Relaxed structures: NaBa4Ta3O12

Shear strain was applied to NaBa4Ta3O12 between [110] and [001]. The strain is the decrease of the right angle between them, in hundredths of a radian. Only the atoms relaxed in the strained cells.

NaBa4Ta3O12 (Im-3m), +1.5% shear strain between [110] and [001], relaxed in HSE06:
{"group": "C2/m", "cell": {"a": 8.276, "b": 11.704, "c": 7.117, "beta": 124.69}, "sites": [["Ba", "2c", 0, 0, 0.5], ["Ba", "2d", 0, 0.5, 0.5], ["Ba", "4e", 0.25, 0.25, 0], ["Na", "2a", 0, 0, 0], ["O", "4h", 0, 0.2495, 0.5], ["O", "4i", 0.2266, 0.5, 0.997], ["O", "8j", 0.1255, 0.375, 0.25], ["O", "8j", 0.1374, 0.1359, 0.2719], ["Ta", "2b", 0, 0.5, 0], ["Ta", "4f", 0.25, 0.25, 0.5]]}

NaBa4Ta3O12 (Im-3m), +1.5% shear strain between [110] and [001], relaxed in PBEsol:
{"group": "C2/m", "cell": {"a": 8.24, "b": 11.653, "c": 7.086, "beta": 124.69}, "sites": [["Ba", "2c", 0, 0, 0.5], ["Ba", "2d", 0, 0.5, 0.5], ["Ba", "4e", 0.25, 0.25, 0], ["Na", "2a", 0, 0, 0], ["O", "4h", 0, 0.2495, 0.5], ["O", "4i", 0.2288, 0.5, 0.9971], ["O", "8j", 0.1255, 0.375, 0.25], ["O", "8j", 0.1364, 0.1349, 0.2698], ["Ta", "2b", 0, 0.5, 0], ["Ta", "4f", 0.25, 0.25, 0.5]]}

NaBa4Ta3O12 (Im-3m), +1.5% shear strain between [110] and [001], relaxed in r2SCAN:
{"group": "C2/m", "cell": {"a": 8.283, "b": 11.714, "c": 7.123, "beta": 124.69}, "sites": [["Ba", "2c", 0, 0, 0.5], ["Ba", "2d", 0, 0.5, 0.5], ["Ba", "4e", 0.25, 0.25, 0], ["Na", "2a", 0, 0, 0], ["O", "4h", 0, 0.2496, 0.5], ["O", "4i", 0.2275, 0.5, 0.9972], ["O", "8j", 0.1254, 0.375, 0.25], ["O", "8j", 0.137, 0.1355, 0.2711], ["Ta", "2b", 0, 0.5, 0], ["Ta", "4f", 0.25, 0.25, 0.5]]}

NaBa4Ta3O12 (Im-3m), +1.5% shear strain between [110] and [001], relaxed in r2SCAN+rVV10:
{"group": "C2/m", "cell": {"a": 8.253, "b": 11.671, "c": 7.096, "beta": 124.69}, "sites": [["Ba", "2c", 0, 0, 0.5], ["Ba", "2d", 0, 0.5, 0.5], ["Ba", "4e", 0.25, 0.25, 0], ["Na", "2a", 0, 0, 0], ["O", "4h", 0, 0.2496, 0.5], ["O", "4i", 0.2283, 0.5, 0.9973], ["O", "8j", 0.1254, 0.375, 0.25], ["O", "8j", 0.1365, 0.1352, 0.2704], ["Ta", "2b", 0, 0.5, 0], ["Ta", "4f", 0.25, 0.25, 0.5]]}

NaBa4Ta3O12 (Im-3m), +3% shear strain between [110] and [001], relaxed in HSE06:
{"group": "C2/m", "cell": {"a": 8.277, "b": 11.704, "c": 7.066, "beta": 124.11}, "sites": [["Ba", "2c", 0, 0, 0.5], ["Ba", "2d", 0, 0.5, 0.5], ["Ba", "4e", 0.25, 0.25, 0], ["Na", "2a", 0, 0, 0], ["O", "4h", 0, 0.2491, 0.5], ["O", "4i", 0.2252, 0.5, 0.9941], ["O", "8j", 0.1259, 0.375, 0.25], ["O", "8j", 0.1389, 0.1359, 0.2719], ["Ta", "2b", 0, 0.5, 0], ["Ta", "4f", 0.25, 0.25, 0.5]]}

NaBa4Ta3O12 (Im-3m), +3% shear strain between [110] and [001], relaxed in PBEsol:
{"group": "C2/m", "cell": {"a": 8.241, "b": 11.653, "c": 7.035, "beta": 124.11}, "sites": [["Ba", "2c", 0, 0, 0.5], ["Ba", "2d", 0, 0.5, 0.5], ["Ba", "4e", 0.25, 0.25, 0], ["Na", "2a", 0, 0, 0], ["O", "4h", 0, 0.2491, 0.5], ["O", "4i", 0.2274, 0.5, 0.9942], ["O", "8j", 0.1259, 0.375, 0.25], ["O", "8j", 0.1378, 0.1348, 0.2699], ["Ta", "2b", 0, 0.5, 0], ["Ta", "4f", 0.25, 0.25, 0.5]]}

NaBa4Ta3O12 (Im-3m), +3% shear strain between [110] and [001], relaxed in r2SCAN:
{"group": "C2/m", "cell": {"a": 8.284, "b": 11.714, "c": 7.072, "beta": 124.11}, "sites": [["Ba", "2c", 0, 0, 0.5], ["Ba", "2d", 0, 0.5, 0.5], ["Ba", "4e", 0.25, 0.25, 0], ["Na", "2a", 0, 0, 0], ["O", "4h", 0, 0.2492, 0.5], ["O", "4i", 0.2261, 0.5, 0.9944], ["O", "8j", 0.1258, 0.375, 0.25], ["O", "8j", 0.1384, 0.1355, 0.2712], ["Ta", "2b", 0, 0.5, 0], ["Ta", "4f", 0.25, 0.25, 0.5]]}

NaBa4Ta3O12 (Im-3m), +3% shear strain between [110] and [001], relaxed in r2SCAN+rVV10:
{"group": "C2/m", "cell": {"a": 8.254, "b": 11.671, "c": 7.046, "beta": 124.11}, "sites": [["Ba", "2c", 0, 0, 0.5], ["Ba", "2d", 0, 0.5, 0.5], ["Ba", "4e", 0.25, 0.25, 0], ["Na", "2a", 0, 0, 0], ["O", "4h", 0, 0.2492, 0.5], ["O", "4i", 0.227, 0.5, 0.9946], ["O", "8j", 0.1258, 0.375, 0.25], ["O", "8j", 0.1379, 0.1351, 0.2704], ["Ta", "2b", 0, 0.5, 0], ["Ta", "4f", 0.25, 0.25, 0.5]]}

NaBa4Ta3O12 (Im-3m), +4.5% shear strain between [110] and [001], relaxed in HSE06:
{"group": "C2/m", "cell": {"a": 8.278, "b": 11.704, "c": 7.015, "beta": 123.54}, "sites": [["Ba", "2c", 0, 0, 0.5], ["Ba", "2d", 0, 0.5, 0.5], ["Ba", "4e", 0.25, 0.25, 0], ["Na", "2a", 0, 0, 0], ["O", "4h", 0, 0.2486, 0.5], ["O", "4i", 0.2238, 0.5, 0.9911], ["O", "8j", 0.1264, 0.375, 0.2499], ["O", "8j", 0.1404, 0.1358, 0.272], ["Ta", "2b", 0, 0.5, 0], ["Ta", "4f", 0.25, 0.25, 0.5]]}

NaBa4Ta3O12 (Im-3m), +4.5% shear strain between [110] and [001], relaxed in PBEsol:
{"group": "C2/m", "cell": {"a": 8.242, "b": 11.653, "c": 6.985, "beta": 123.54}, "sites": [["Ba", "2c", 0, 0, 0.5], ["Ba", "2d", 0, 0.5, 0.5], ["Ba", "4e", 0.25, 0.25, 0], ["Na", "2a", 0, 0, 0], ["O", "4h", 0, 0.2486, 0.5], ["O", "4i", 0.226, 0.5, 0.9913], ["O", "8j", 0.1263, 0.375, 0.2499], ["O", "8j", 0.1393, 0.1347, 0.27], ["Ta", "2b", 0, 0.5, 0], ["Ta", "4f", 0.25, 0.25, 0.5]]}

NaBa4Ta3O12 (Im-3m), +4.5% shear strain between [110] and [001], relaxed in r2SCAN:
{"group": "C2/m", "cell": {"a": 8.285, "b": 11.714, "c": 7.021, "beta": 123.54}, "sites": [["Ba", "2c", 0, 0, 0.5], ["Ba", "2d", 0, 0.5, 0.5], ["Ba", "4e", 0.25, 0.25, 0], ["Na", "2a", 0, 0, 0], ["O", "4h", 0, 0.2488, 0.5], ["O", "4i", 0.2248, 0.5, 0.9917], ["O", "8j", 0.1262, 0.375, 0.2499], ["O", "8j", 0.1398, 0.1354, 0.2713], ["Ta", "2b", 0, 0.5, 0], ["Ta", "4f", 0.25, 0.25, 0.5]]}

NaBa4Ta3O12 (Im-3m), +4.5% shear strain between [110] and [001], relaxed in r2SCAN+rVV10:
{"group": "C2/m", "cell": {"a": 8.255, "b": 11.671, "c": 6.996, "beta": 123.54}, "sites": [["Ba", "2c", 0, 0, 0.5], ["Ba", "2d", 0, 0.5, 0.5], ["Ba", "4e", 0.25, 0.25, 0], ["Na", "2a", 0, 0, 0], ["O", "4h", 0, 0.2488, 0.5], ["O", "4i", 0.2257, 0.5, 0.992], ["O", "8j", 0.1261, 0.375, 0.2499], ["O", "8j", 0.1393, 0.135, 0.2705], ["Ta", "2b", 0, 0.5, 0], ["Ta", "4f", 0.25, 0.25, 0.5]]}
